Relaxed structures: Nb2GaC

One point defect at a time was put into Nb2GaC: Ga vacancy; H interstitial. The perfect cell has 32 atoms. Its lattice was held, and the atoms relaxed.

A neutral Ga vacancy in Nb2GaC (P63/mmc), 32-atom cell, relaxed in LDA (GPAW):
{"group": "P-6m2", "cell": {"a": 6.188, "c": 13.328}, "sites": [["C", "2i", "2/3", "1/3", 0.2442], ["C", "6n", 0.1677, 0.3354, 0.248], ["Ga", "1d", "1/3", "2/3", 0.5], ["Ga", "3j", 0.5053, 0.0106, 0], ["Ga", "3k", 0.331, 0.1655, 0.5], ["Nb", "2g", 0, 0, 0.3381], ["Nb", "2h", "1/3", "2/3", 0.1571], ["Nb", "6n", 0.3289, 0.1644, 0.1587], ["Nb", "6n", 0.5, 0, 0.3379]]}

A neutral H interstitial in Nb2GaC (P63/mmc), 32-atom cell, relaxed in LDA (GPAW):
{"group": "P3m1", "cell": {"a": 6.188, "c": 13.328}, "sites": [["C", "1b", "1/3", "2/3", 0.0049], ["C", "1b", "1/3", "2/3", 0.4999], ["C", "3d", 0.332, 0.166, 0.4993], ["C", "3d", 0.3326, 0.1663, 0.0001], ["Ga", "1a", 0, 0, 0.7499], ["Ga", "1c", "2/3", "1/3", 0.2505], ["Ga", "3d", 0.1666, 0.3333, 0.25], ["Ga", "3d", 0.5077, 0.0153, 0.7477], ["H", "1b", "1/3", "2/3", 0.8346], ["Nb", "1a", 0, 0, 0.0897], ["Nb", "1a", 0, 0, 0.4097], ["Nb", "1c", "2/3", "1/3", 0.5869], ["Nb", "1c", "2/3", "1/3", 0.9116], ["Nb", "3d", 0.0007, 0.5003, 0.4095], ["Nb", "3d", 0.1669, 0.3338, 0.5904], ["Nb", "3d", 0.1683, 0.3367, 0.9097], ["Nb", "3d", 0.5006, 0.0012, 0.0907]]}
